Relaxed structures: Pt3NiCuAl7

One point defect at a time was put into Pt3NiCuAl7: Al vacancy (site 4 of 5); Pt vacancy (next to 7 Al and 1 Ni); Ni-on-Pt antisite (next to 7 Al and 1 Ni). The perfect cell has 24 atoms. Its lattice was held, and the atoms relaxed.

Pt3NiCuAl7 (Amm2), relaxed in r2SCAN:
{"group": "Amm2", "cell": {"a": 4.104, "b": 8.233, "c": 11.691}, "sites": [["Al", "2b", 0.5, 0, 0.121], ["Al", "2b", 0.5, 0, 0.6251], ["Al", "2b", 0.5, 0, 0.8765], ["Al", "4d", 0, 0.2469, 0.1232], ["Al", "4d", 0, 0.2498, 0.8776], ["Cu", "2a", 0, 0, 0.999], ["Ni", "2b", 0.5, 0, 0.3742], ["Pt", "2a", 0, 0, 0.5012], ["Pt", "4e", 0.5, 0.2468, 0.2507]]}

Pt3NiCuAl7 (Amm2), relaxed in PBEsol:
{"group": "Amm2", "cell": {"a": 4.102, "b": 8.219, "c": 11.663}, "sites": [["Al", "2a", 0, 0, 0.1216], ["Al", "2a", 0, 0, 0.6245], ["Al", "2a", 0, 0, 0.8765], ["Al", "4e", 0.5, 0.2467, 0.1232], ["Al", "4e", 0.5, 0.2483, 0.3773], ["Cu", "2b", 0.5, 0, 0.9988], ["Ni", "2a", 0, 0, 0.3747], ["Pt", "2b", 0.5, 0, 0.5016], ["Pt", "4d", 0, 0.2469, 0.2507]]}

A neutral Al vacancy (site 4 of 5) in Pt3NiCuAl7 (Amm2), 24-atom cell, relaxed in r2SCAN:
23
Lattice="8.2081 0 0 0 -8.2334 0 -4.1041 4.1167 -5.8454" pbc="T T T"
Pt -2.052 0 -5.832
Pt 2.052 0 -5.832
Al 0 -4.117 -4.416
Al -2.099 -2.083 -4.4
Al 2.099 -2.083 -4.4
Ni 0 0 -4.364
Ni 4.104 0 -4.376
Al -2.099 2.083 -4.4
Al 2.099 2.083 -4.4
Pt 0 -2.058 -2.946
Pt 4.104 -2.018 -2.873
Pt 4.104 2.018 -2.873
Pt 0 2.058 -2.946
Al 4.104 -4.117 -1.472
Al 0 0 -1.458
Al 4.104 0 -1.488
Al 2.025 -6.166 -1.434
Al 6.183 -6.166 -1.434
Al 0 -4.117 -1.446
Al 2.025 -2.067 -1.434
Al 6.183 -2.067 -1.434
Cu 2.083 0 -0.042
Cu 6.125 0 -0.042

A neutral Al vacancy (site 4 of 5) in Pt3NiCuAl7 (Amm2), 24-atom cell, relaxed in PBEsol:
23
Lattice="8.2033 0 0 0 -8.219 0 -4.1016 4.1095 -5.8314" pbc="T T T"
Pt -2.048 0 -5.82
Pt 2.048 0 -5.82
Al 0 -4.11 -4.41
Al -2.103 -2.069 -4.388
Al 2.103 -2.069 -4.388
Ni 0 0 -4.359
Ni 4.102 0 -4.367
Al -2.103 2.069 -4.388
Al 2.103 2.069 -4.388
Pt 0 -2.055 -2.943
Pt 4.102 -2.02 -2.866
Pt 4.102 2.02 -2.866
Pt 0 2.055 -2.943
Al 4.102 -4.11 -1.464
Al 0 0 -1.457
Al 4.102 0 -1.486
Al 2.025 -6.159 -1.432
Al 6.179 -6.159 -1.432
Al 0 -4.11 -1.435
Al 2.025 -2.06 -1.432
Al 6.179 -2.06 -1.432
Cu 2.072 0 -0.034
Cu 6.131 0 -0.034

A neutral Pt vacancy (next to 7 Al and 1 Ni) in Pt3NiCuAl7 (Amm2), 24-atom cell, relaxed in r2SCAN:
23
Lattice="8.2081 0 0 0 -8.2334 0 -4.1041 4.1167 -5.8454" pbc="T T T"
Al 4.104 -4.131 -4.456
Al 0 -4.082 -4.43
Al -2.179 -2.004 -4.372
Al 2.179 -2.004 -4.372
Ni 0 0.036 -4.387
Al -2.053 2.036 -4.396
Al 2.053 2.036 -4.396
Ni 4.104 -0.268 -4.165
Pt 0 -2.018 -2.975
Pt 0 -6.147 -2.941
Pt 4.104 2.061 -2.931
Al 0 -4.092 -1.467
Al 4.104 -0.061 -1.536
Al 0 0.034 -1.474
Al 2.033 -6.199 -1.444
Al 6.175 -6.199 -1.444
Al 4.104 -4.194 -1.382
Al 2.017 -2.002 -1.442
Al 6.191 -2.002 -1.442
Cu 2.055 -8.222 -0.004
Cu 6.153 -8.222 -0.004
Pt 2.042 -4.094 -0.032
Pt 6.166 -4.094 -0.032

A neutral Pt vacancy (next to 7 Al and 1 Ni) in Pt3NiCuAl7 (Amm2), 24-atom cell, relaxed in PBEsol:
23
Lattice="8.2033 0 0 0 -8.219 0 -4.1016 4.1095 -5.8314" pbc="T T T"
Al 0 -4.077 -4.42
Al 4.102 -4.116 -4.428
Ni 0 0.036 -4.373
Al -2.051 2.014 -4.379
Al 2.051 2.014 -4.379
Al -2.212 -1.984 -4.33
Al 2.212 -1.984 -4.33
Ni 4.102 -0.191 -4.222
Pt 0 -2.02 -2.967
Pt 0 -6.135 -2.924
Pt 4.102 2.055 -2.92
Al 4.102 -0.103 -1.585
Al 0 0.027 -1.474
Al 2.043 -6.19 -1.43
Al 6.16 -6.19 -1.43
Al 0 -4.089 -1.442
Al 4.102 -4.144 -1.413
Al 2.026 -2.013 -1.441
Al 6.177 -2.013 -1.441
Cu 2.055 -8.214 -0.002
Cu 6.148 -8.214 -0.002
Pt 2.053 -4.095 -0.029
Pt 6.151 -4.095 -0.029

A neutral Ni-on-Pt antisite (next to 7 Al and 1 Ni) in Pt3NiCuAl7 (Amm2), 24-atom cell, relaxed in r2SCAN:
24
Lattice="8.2081 0 0 0 -8.2334 0 -4.1041 4.1167 -5.8454" pbc="T T T"
Cu -2.053 -4.116 -5.839
Cu 2.053 -4.116 -5.839
Al 0 -4.097 -4.414
Al 4.104 -4.063 -4.355
Al -2.139 -2.039 -4.36
Al 2.139 -2.039 -4.36
Ni 0 0.013 -4.375
Al -2.055 2.06 -4.42
Al 2.055 2.06 -4.42
Ni 4.104 -0.11 -4.297
Pt 0 -2.026 -2.945
Ni 4.104 -2.044 -2.923
Pt 0 2.046 -2.929
Pt 4.104 2.026 -2.936
Al 0 -4.101 -1.457
Al 4.104 -4.072 -1.494
Al 2.106 -2.043 -1.492
Al 6.102 -2.043 -1.492
Al 4.104 -0.067 -1.493
Al 2.058 -6.198 -1.432
Al 6.15 -6.198 -1.432
Al 0 -0.004 -1.419
Pt 2.05 -4.115 -0.012
Pt 6.158 -4.115 -0.012

A neutral Ni-on-Pt antisite (next to 7 Al and 1 Ni) in Pt3NiCuAl7 (Amm2), 24-atom cell, relaxed in PBEsol:
24
Lattice="8.2033 0 0 0 -8.219 0 -4.1016 4.1095 -5.8314" pbc="T T T"
Cu -2.052 -4.109 -5.824
Cu 2.052 -4.109 -5.824
Al 0 -4.089 -4.406
Ni 0 0.014 -4.371
Al -2.053 2.042 -4.405
Al 2.053 2.042 -4.405
Al 4.102 -4.054 -4.343
Al -2.141 -2.02 -4.345
Al 2.141 -2.02 -4.345
Ni 4.102 -0.108 -4.293
Pt 0 -2.023 -2.941
Ni 4.102 -2.046 -2.912
Pt 0 2.045 -2.921
Pt 4.102 2.026 -2.928
Al 4.102 -4.066 -1.481
Al 2.104 -2.039 -1.488
Al 6.1 -2.039 -1.488
Al 4.102 -0.069 -1.502
Al 2.057 -6.188 -1.428
Al 6.146 -6.188 -1.428
Al 0 -4.093 -1.446
Al 0 -0.004 -1.424
Pt 2.049 -4.108 -0.014
Pt 6.154 -4.108 -0.014
